Relaxed structures from a DFT study of Bi on Zr's site in ZrO2 (Pca21)

They can include metastable forms and reference structures, such as a clean host or a free molecule. Learned potentials proposed many of the starting structures, and made any amorphous part.

A periodic cell (BiO64Zr31, charge +1), relaxed in HSE06:
96
Lattice="10.5722 0 0 5.2861 -10.1442 0 5.2861 0 -10.1948" pbc="T T T"
Zr 16.025 -8.959 -10.189
Bi 10.771 -8.949 -10.151
Zr 18.627 -6.26 -10.167
Zr 13.398 -6.231 -10.175
Zr 10.738 -3.907 -10.193
Zr 8.13 -1.216 -10.185
O 14.677 -9.977 -8.907
O 19.97 -9.957 -8.942
O 12.004 -5.245 -8.912
O 17.289 -5.239 -8.909
O 9.356 -4.887 -8.909
O 14.648 -4.89 -8.917
O 6.74 -0.158 -8.918
O 12.035 -0.16 -8.909
O 11.288 -7.936 -8.357
O 16.578 -7.925 -8.389
O 8.645 -7.265 -8.373
O 13.934 -7.27 -8.377
O 6.006 -2.868 -8.384
O 11.295 -2.864 -8.396
O 8.649 -2.192 -8.375
O 13.933 -2.177 -8.379
Zr 13.1 -8.952 -7.612
Zr 18.325 -8.933 -7.621
Zr 15.692 -6.251 -7.633
Zr 10.393 -6.227 -7.624
Zr 7.764 -3.88 -7.637
Zr 13.047 -3.873 -7.636
Zr 5.136 -1.215 -7.614
Zr 10.428 -1.191 -7.628
O 9.131 -9.975 -6.383
O 14.426 -9.973 -6.357
O 6.493 -5.244 -6.363
O 11.773 -5.235 -6.363
O 9.132 -4.895 -6.364
O 14.417 -4.895 -6.365
O 6.501 -0.176 -6.371
O 11.772 -0.164 -6.355
O 7.205 -7.939 -5.822
O 12.499 -7.938 -5.842
O 9.85 -7.271 -5.834
O 15.14 -7.278 -5.835
O 7.205 -2.867 -5.839
O 12.493 -2.859 -5.843
O 4.569 -2.202 -5.832
O 9.854 -2.207 -5.831
Zr 10.737 -8.955 -5.104
Zr 16.015 -8.956 -5.078
Zr 8.098 -6.26 -5.09
Zr 13.377 -6.256 -5.091
Zr 5.449 -3.888 -5.093
Zr 10.738 -3.883 -5.082
Zr 8.091 -1.192 -5.092
Zr 13.375 -1.186 -5.094
O 9.365 -9.967 -3.828
O 14.648 -9.98 -3.82
O 6.716 -5.256 -3.819
O 12.019 -5.246 -3.812
O 9.366 -4.904 -3.816
O 14.657 -4.901 -3.819
O 6.718 -0.177 -3.823
O 12.015 -0.184 -3.805
O 6.01 -7.95 -3.269
O 11.289 -7.94 -3.297
O 8.643 -7.276 -3.28
O 13.948 -7.282 -3.288
O 6.008 -2.877 -3.288
O 11.293 -2.876 -3.281
O 3.362 -2.21 -3.29
O 8.644 -2.211 -3.288
Zr 7.784 -8.966 -2.566
Zr 13.042 -8.954 -2.553
Zr 5.138 -6.254 -2.573
Zr 5.121 -1.193 -2.555
Zr 10.39 -1.204 -2.56
Zr 10.413 -6.262 -2.543
Zr 7.765 -3.895 -2.546
Zr 13.058 -3.891 -2.539
O 9.127 -9.99 -1.274
O 14.394 -9.977 -1.279
O 6.5 -5.261 -1.273
O 11.77 -5.245 -1.262
O 3.85 -4.952 -1.268
O 9.139 -4.895 -1.266
O 1.181 -0.163 -1.264
O 6.48 -0.182 -1.269
O 7.222 -7.958 -0.712
O 12.493 -7.936 -0.744
O 4.581 -7.281 -0.698
O 9.837 -7.285 -0.743
O 1.93 -2.87 -0.737
O 7.21 -2.884 -0.74
O 4.57 -2.228 -0.747
O 9.849 -2.202 -0.743
Zr 10.733 -3.875 -0.004
Zr 8.075 -1.205 -0.009

A periodic cell (BiO64Zr31, charge -1), relaxed in HSE06:
96
Lattice="10.5722 0 0 5.2861 -10.1442 0 5.2861 0 -10.1948" pbc="T T T"
Zr 16.009 -8.948 -10.193
Zr 16.017 -3.877 -10.183
Zr 13.346 -1.202 -10.177
Bi 10.697 -8.879 -10.146
O 14.641 -9.967 -8.915
O 11.984 -5.261 -8.929
O 17.278 -5.253 -8.908
O 9.336 -4.886 -8.924
O 14.643 -4.91 -8.921
O 11.958 -0.193 -8.924
O 19.811 -10.065 -8.825
O 6.761 -0.241 -8.833
O 16.582 -7.949 -8.369
O 8.669 -7.302 -8.415
O 13.94 -7.288 -8.391
O 5.981 -2.891 -8.353
O 11.279 -2.885 -8.384
O 13.925 -2.271 -8.377
O 8.648 -2.216 -8.37
O 11.329 -7.918 -8.174
Zr 18.324 -8.981 -7.652
Zr 10.392 -1.196 -7.659
Zr 13.056 -8.967 -7.609
Zr 15.686 -6.265 -7.649
Zr 10.376 -6.237 -7.624
Zr 7.747 -3.88 -7.648
Zr 13.034 -3.905 -7.642
Zr 5.105 -1.197 -7.622
O 14.425 -9.983 -6.363
O 6.482 -5.252 -6.368
O 11.766 -5.252 -6.357
O 9.121 -4.894 -6.368
O 14.414 -4.905 -6.377
O 11.773 -0.18 -6.386
O 9.13 -9.959 -6.329
O 6.479 -0.184 -6.33
O 7.213 -7.946 -5.832
O 9.852 -7.255 -5.807
O 15.139 -7.273 -5.837
O 7.204 -2.871 -5.831
O 12.493 -2.877 -5.821
O 4.558 -2.203 -5.82
O 9.851 -2.205 -5.832
O 12.529 -7.979 -5.745
Zr 10.728 -8.954 -5.089
Zr 16.021 -8.96 -5.1
Zr 8.087 -6.267 -5.087
Zr 13.374 -6.262 -5.085
Zr 5.447 -3.885 -5.103
Zr 10.727 -3.877 -5.085
Zr 8.087 -1.189 -5.084
Zr 13.37 -1.183 -5.09
O 11.995 -0.154 -3.863
O 9.36 -9.97 -3.808
O 14.651 -9.963 -3.832
O 6.719 -5.232 -3.832
O 11.998 -5.244 -3.817
O 9.358 -4.896 -3.823
O 14.637 -4.883 -3.84
O 6.714 -0.182 -3.803
O 5.988 -7.933 -3.282
O 11.267 -7.948 -3.263
O 8.649 -7.271 -3.296
O 13.918 -7.264 -3.284
O 5.984 -2.865 -3.288
O 11.267 -2.865 -3.277
O 3.338 -2.182 -3.269
O 8.639 -2.217 -3.307
Zr 7.764 -8.968 -2.552
Zr 13.032 -8.961 -2.55
Zr 5.106 -6.228 -2.564
Zr 7.751 -3.88 -2.554
Zr 10.4 -6.256 -2.548
Zr 13.031 -3.863 -2.545
Zr 5.117 -1.175 -2.535
Zr 10.396 -1.175 -2.53
O 1.323 -0.299 -1.355
O 14.303 -10.088 -1.346
O 9.155 -9.933 -1.264
O 6.49 -5.217 -1.291
O 11.777 -5.243 -1.275
O 9.134 -4.879 -1.281
O 3.837 -4.787 -1.292
O 6.45 -0.162 -1.263
O 7.307 -7.883 -0.803
O 4.522 -7.057 -0.788
O 12.521 -7.954 -0.723
O 9.903 -7.23 -0.721
O 1.927 -2.9 -0.689
O 7.193 -2.869 -0.747
O 4.569 -2.17 -0.717
O 9.857 -2.208 -0.717
Zr 8.107 -6.239 -0.009
Zr 13.364 -6.22 -0.025
Zr 5.427 -3.885 -0.013
Zr 2.796 -1.17 -0.008

A periodic cell (BiO64Zr31, net moment 1 μB), relaxed in HSE06:
96
Lattice="10.5722 0 0 5.2861 -10.1442 0 5.2861 0 -10.1948" pbc="T T T"
Zr 16.011 -8.954 -10.193
Zr 13.394 -6.23 -10.19
Zr 18.63 -6.235 -10.191
Zr 16.015 -3.877 -10.192
Zr 13.341 -1.208 -10.194
Bi 10.74 -8.902 -10.144
O 14.652 -9.969 -8.915
O 19.877 -10.013 -8.884
O 11.989 -5.254 -8.923
O 17.276 -5.244 -8.908
O 9.338 -4.882 -8.917
O 14.64 -4.895 -8.919
O 6.744 -0.2 -8.874
O 11.989 -0.176 -8.919
O 16.573 -7.937 -8.377
O 8.65 -7.282 -8.39
O 13.931 -7.274 -8.379
O 5.987 -2.879 -8.367
O 11.28 -2.875 -8.389
O 8.639 -2.198 -8.371
O 13.922 -2.217 -8.371
O 11.305 -7.927 -8.249
Zr 13.077 -8.958 -7.611
Zr 18.317 -8.957 -7.639
Zr 15.683 -6.255 -7.641
Zr 10.379 -6.225 -7.625
Zr 7.752 -3.877 -7.643
Zr 13.034 -3.888 -7.64
Zr 5.117 -1.207 -7.616
Zr 10.404 -1.192 -7.647
O 9.128 -9.965 -6.359
O 14.425 -9.976 -6.362
O 6.485 -5.248 -6.368
O 11.767 -5.243 -6.361
O 9.122 -4.892 -6.367
O 14.412 -4.898 -6.372
O 6.488 -0.18 -6.352
O 11.77 -0.173 -6.373
O 12.514 -7.961 -5.788
O 7.207 -7.943 -5.823
O 9.849 -7.261 -5.818
O 15.139 -7.271 -5.829
O 7.202 -2.87 -5.833
O 12.489 -2.869 -5.829
O 4.56 -2.2 -5.822
O 9.85 -2.204 -5.833
Zr 10.73 -8.954 -5.096
Zr 16.015 -8.96 -5.091
Zr 8.091 -6.26 -5.089
Zr 13.371 -6.257 -5.087
Zr 5.445 -3.885 -5.099
Zr 10.727 -3.88 -5.083
Zr 8.087 -1.191 -5.09
Zr 13.368 -1.182 -5.094
O 9.357 -9.969 -3.821
O 14.644 -9.969 -3.828
O 6.71 -5.246 -3.828
O 12.003 -5.244 -3.815
O 9.355 -4.898 -3.821
O 14.64 -4.889 -3.832
O 6.709 -0.182 -3.816
O 11.998 -0.168 -3.837
O 5.991 -7.945 -3.266
O 11.27 -7.944 -3.277
O 8.638 -7.27 -3.283
O 13.928 -7.271 -3.278
O 5.989 -2.873 -3.286
O 11.275 -2.873 -3.275
O 3.342 -2.193 -3.277
O 8.636 -2.214 -3.298
Zr 7.772 -8.969 -2.562
Zr 13.028 -8.96 -2.557
Zr 5.119 -6.235 -2.574
Zr 7.753 -3.888 -2.554
Zr 10.4 -6.257 -2.548
Zr 13.039 -3.876 -2.541
Zr 5.114 -1.183 -2.546
Zr 10.388 -1.189 -2.547
O 9.139 -9.961 -1.272
O 14.334 -10.045 -1.322
O 6.494 -5.239 -1.285
O 11.77 -5.246 -1.269
O 3.84 -4.873 -1.283
O 9.134 -4.884 -1.275
O 1.257 -0.238 -1.311
O 6.459 -0.17 -1.267
O 7.277 -7.922 -0.753
O 12.512 -7.948 -0.728
O 9.872 -7.253 -0.729
O 4.557 -7.138 -0.732
O 1.927 -2.889 -0.71
O 7.196 -2.881 -0.745
O 4.565 -2.2 -0.732
O 9.85 -2.202 -0.726
Zr 5.434 -3.898 -0.007
Zr 2.816 -1.19 -0.004

A periodic cell (BiO64Zr31, charge +1), relaxed in DD-RSH-CAM:
96
Lattice="10.5722 0 0 5.2861 -10.1442 0 5.2861 0 -10.1948" pbc="T T T"
Zr 16.024 -8.952 -10.172
Zr 18.623 -6.266 -10.15
Zr 13.397 -6.235 -10.159
Zr 10.738 -3.896 -10.177
Zr 16.016 -3.871 -10.183
Zr 8.13 -1.226 -10.163
Zr 13.352 -1.21 -10.193
Bi 10.785 -8.936 -10.132
O 14.71 -9.999 -8.899
O 20.005 -9.979 -8.943
O 12.032 -5.221 -8.901
O 17.315 -5.218 -8.9
O 9.386 -4.906 -8.902
O 14.675 -4.909 -8.906
O 6.779 -0.135 -8.906
O 12.066 -0.136 -8.898
O 11.311 -7.904 -8.379
O 16.595 -7.902 -8.41
O 8.657 -7.282 -8.39
O 13.953 -7.292 -8.401
O 6.028 -2.842 -8.409
O 11.316 -2.839 -8.42
O 8.67 -2.22 -8.398
O 13.955 -2.197 -8.402
Zr 13.108 -8.946 -7.594
Zr 18.328 -8.923 -7.604
Zr 15.696 -6.257 -7.617
Zr 10.395 -6.231 -7.606
Zr 7.771 -3.877 -7.62
Zr 13.052 -3.862 -7.621
Zr 5.14 -1.223 -7.597
Zr 10.433 -1.199 -7.612
O 9.109 -9.994 -6.382
O 6.465 -5.223 -6.354
O 11.748 -5.212 -6.354
O 9.109 -4.916 -6.354
O 14.392 -4.914 -6.356
O 6.475 -0.154 -6.363
O 14.404 -9.993 -6.35
O 11.747 -0.144 -6.344
O 12.482 -7.914 -5.864
O 9.834 -7.296 -5.854
O 15.121 -7.302 -5.858
O 7.189 -2.843 -5.864
O 12.476 -2.833 -5.867
O 4.552 -2.226 -5.856
O 9.838 -2.229 -5.854
O 7.189 -7.915 -5.845
Zr 10.737 -8.95 -5.084
Zr 16.013 -8.948 -5.065
Zr 8.094 -6.265 -5.076
Zr 13.375 -6.262 -5.074
Zr 5.448 -3.879 -5.076
Zr 10.735 -3.874 -5.066
Zr 8.087 -1.197 -5.079
Zr 13.372 -1.19 -5.082
O 9.388 -9.986 -3.82
O 14.676 -10.001 -3.817
O 6.739 -5.239 -3.806
O 12.043 -5.226 -3.802
O 9.392 -4.925 -3.807
O 14.682 -4.919 -3.813
O 6.742 -0.16 -3.813
O 12.037 -0.167 -3.793
O 6.026 -7.926 -3.293
O 11.305 -7.915 -3.32
O 8.66 -7.299 -3.305
O 13.963 -7.306 -3.31
O 6.024 -2.854 -3.311
O 11.309 -2.855 -3.303
O 3.379 -2.235 -3.319
O 8.661 -2.239 -3.317
Zr 7.788 -8.958 -2.556
Zr 5.139 -6.257 -2.562
Zr 13.046 -8.952 -2.534
Zr 10.414 -6.27 -2.526
Zr 7.766 -3.889 -2.531
Zr 13.062 -3.884 -2.523
Zr 5.121 -1.2 -2.539
Zr 10.382 -1.216 -2.546
O 9.09 -10.014 -1.266
O 14.347 -10.023 -1.287
O 6.47 -5.244 -1.262
O 11.743 -5.223 -1.255
O 3.824 -4.974 -1.26
O 9.113 -4.914 -1.258
O 6.442 -0.161 -1.259
O 1.139 -0.138 -1.258
O 12.474 -7.911 -0.765
O 9.824 -7.308 -0.763
O 7.191 -2.861 -0.768
O 1.91 -2.842 -0.762
O 4.55 -2.254 -0.77
O 9.828 -2.232 -0.767
O 7.213 -7.93 -0.737
O 4.555 -7.316 -0.73

A periodic cell (BiO64Zr31, charge -1), relaxed in DD-RSH-CAM:
96
Lattice="10.5722 0 0 5.2861 -10.1442 0 5.2861 0 -10.1948" pbc="T T T"
Zr 16.003 -8.946 -10.177
Zr 13.396 -6.241 -10.185
Zr 10.707 -3.875 -10.191
Zr 16.016 -3.876 -10.166
Zr 8.076 -1.174 -10.192
Zr 13.339 -1.215 -10.161
Bi 10.693 -8.866 -10.126
O 14.662 -9.985 -8.907
O 12.013 -5.238 -8.922
O 17.307 -5.232 -8.897
O 9.363 -4.907 -8.915
O 14.674 -4.933 -8.911
O 11.98 -0.176 -8.918
O 19.824 -10.089 -8.801
O 6.78 -0.217 -8.825
O 16.598 -7.928 -8.395
O 8.688 -7.329 -8.439
O 13.96 -7.312 -8.416
O 5.999 -2.867 -8.378
O 11.293 -2.858 -8.407
O 13.942 -2.298 -8.404
O 8.659 -2.237 -8.398
O 11.354 -7.887 -8.208
Zr 13.062 -8.958 -7.594
Zr 18.323 -8.978 -7.64
Zr 15.695 -6.273 -7.632
Zr 10.379 -6.238 -7.607
Zr 7.753 -3.873 -7.633
Zr 13.035 -3.901 -7.628
Zr 5.11 -1.208 -7.601
Zr 10.391 -1.2 -7.647
O 14.398 -10.003 -6.352
O 6.454 -5.23 -6.357
O 9.091 -4.916 -6.358
O 14.385 -4.926 -6.37
O 11.746 -0.161 -6.382
O 9.102 -9.977 -6.314
O 11.738 -5.231 -6.346
O 6.451 -0.162 -6.321
O 7.199 -7.922 -5.858
O 15.123 -7.299 -5.862
O 7.186 -2.845 -5.855
O 9.834 -2.229 -5.858
O 12.51 -7.957 -5.768
O 9.838 -7.279 -5.834
O 12.475 -2.853 -5.846
O 4.539 -2.227 -5.841
Zr 16.02 -8.956 -5.086
Zr 10.722 -8.948 -5.071
Zr 8.085 -6.275 -5.074
Zr 13.371 -6.268 -5.07
Zr 5.444 -3.88 -5.089
Zr 10.721 -3.87 -5.07
Zr 8.085 -1.195 -5.072
Zr 13.363 -1.189 -5.074
O 12.025 -0.129 -3.862
O 9.386 -9.989 -3.794
O 14.679 -9.985 -3.821
O 6.748 -5.211 -3.825
O 12.026 -5.223 -3.807
O 9.385 -4.916 -3.814
O 14.664 -4.902 -3.831
O 6.739 -0.165 -3.795
O 6.008 -7.911 -3.309
O 11.286 -7.926 -3.285
O 8.668 -7.294 -3.318
O 13.936 -7.288 -3.309
O 6 -2.843 -3.311
O 11.284 -2.841 -3.301
O 3.354 -2.203 -3.29
O 8.653 -2.241 -3.331
Zr 5.114 -6.233 -2.556
Zr 7.77 -8.965 -2.541
Zr 13.034 -8.956 -2.536
Zr 10.409 -6.26 -2.535
Zr 7.755 -3.875 -2.538
Zr 13.034 -3.855 -2.526
Zr 5.122 -1.18 -2.519
Zr 10.401 -1.183 -2.514
O 14.281 -10.111 -1.337
O 9.13 -9.945 -1.251
O 6.461 -5.194 -1.282
O 11.756 -5.23 -1.262
O 9.11 -4.899 -1.272
O 3.813 -4.802 -1.276
O 1.31 -0.288 -1.35
O 6.426 -0.14 -1.257
O 7.279 -7.854 -0.824
O 4.496 -7.078 -0.818
O 7.174 -2.846 -0.772
O 12.506 -7.935 -0.746
O 9.885 -7.254 -0.747
O 1.909 -2.88 -0.713
O 4.551 -2.188 -0.742
O 9.842 -2.233 -0.741
Zr 13.363 -6.228 -0.01

A periodic cell (BiO64Zr31, net moment 1 μB), relaxed in DD-RSH-CAM:
96
Lattice="10.5722 0 0 5.2861 -10.1442 0 5.2861 0 -10.1948" pbc="T T T"
Zr 16.008 -8.948 -10.175
Zr 13.393 -6.237 -10.173
Zr 18.629 -6.247 -10.175
Zr 10.716 -3.889 -10.187
Zr 16.011 -3.873 -10.176
Zr 8.095 -1.196 -10.181
Zr 13.341 -1.212 -10.179
Bi 10.739 -8.898 -10.128
O 14.678 -9.989 -8.905
O 19.906 -10.029 -8.873
O 12.016 -5.23 -8.914
O 17.305 -5.225 -8.9
O 9.365 -4.902 -8.908
O 14.668 -4.918 -8.909
O 6.774 -0.173 -8.863
O 12.016 -0.158 -8.91
O 16.591 -7.914 -8.399
O 8.666 -7.3 -8.41
O 13.952 -7.299 -8.403
O 6.006 -2.854 -8.392
O 11.298 -2.85 -8.415
O 8.658 -2.223 -8.397
O 13.94 -2.242 -8.396
O 11.329 -7.898 -8.286
Zr 13.081 -8.951 -7.593
Zr 18.324 -8.95 -7.629
Zr 15.691 -6.262 -7.624
Zr 10.382 -6.23 -7.609
Zr 7.756 -3.872 -7.628
Zr 13.039 -3.881 -7.625
Zr 5.123 -1.212 -7.603
Zr 10.409 -1.198 -7.633
O 14.399 -9.996 -6.353
O 6.458 -5.226 -6.356
O 11.739 -5.221 -6.35
O 9.095 -4.914 -6.357
O 14.384 -4.92 -6.364
O 11.745 -0.151 -6.366
O 9.101 -9.985 -6.349
O 6.461 -0.159 -6.341
O 15.121 -7.297 -5.855
O 7.183 -2.845 -5.858
O 12.471 -2.844 -5.854
O 9.832 -2.228 -5.858
O 7.192 -7.921 -5.85
O 12.495 -7.936 -5.811
O 9.833 -7.284 -5.842
O 4.543 -2.223 -5.848
Zr 16.013 -8.954 -5.076
Zr 10.725 -8.949 -5.081
Zr 8.086 -6.271 -5.076
Zr 13.37 -6.264 -5.069
Zr 5.44 -3.879 -5.085
Zr 10.723 -3.871 -5.067
Zr 8.083 -1.196 -5.076
Zr 13.364 -1.189 -5.079
O 9.381 -9.986 -3.808
O 14.67 -9.991 -3.823
O 6.737 -5.226 -3.818
O 12.029 -5.223 -3.806
O 9.382 -4.92 -3.811
O 14.669 -4.909 -3.823
O 6.734 -0.163 -3.806
O 12.026 -0.147 -3.831
O 6.011 -7.92 -3.295
O 11.288 -7.923 -3.301
O 8.658 -7.294 -3.306
O 13.945 -7.293 -3.301
O 6.005 -2.85 -3.311
O 11.29 -2.847 -3.298
O 3.358 -2.215 -3.3
O 8.653 -2.24 -3.325
Zr 5.126 -6.242 -2.564
Zr 7.773 -8.962 -2.549
Zr 13.034 -8.957 -2.538
Zr 10.409 -6.263 -2.531
Zr 7.756 -3.881 -2.536
Zr 13.043 -3.869 -2.525
Zr 5.116 -1.19 -2.531
Zr 10.385 -1.192 -2.527
O 14.298 -10.077 -1.324
O 9.109 -9.979 -1.261
O 6.464 -5.218 -1.276
O 11.748 -5.229 -1.256
O 3.813 -4.893 -1.271
O 9.108 -4.906 -1.266
O 1.229 -0.214 -1.296
O 6.426 -0.15 -1.258
O 7.251 -7.896 -0.773
O 12.492 -7.926 -0.751
O 9.856 -7.276 -0.753
O 4.537 -7.172 -0.759
O 7.178 -2.854 -0.769
O 4.545 -2.221 -0.756
O 9.832 -2.232 -0.751
O 1.909 -2.865 -0.734
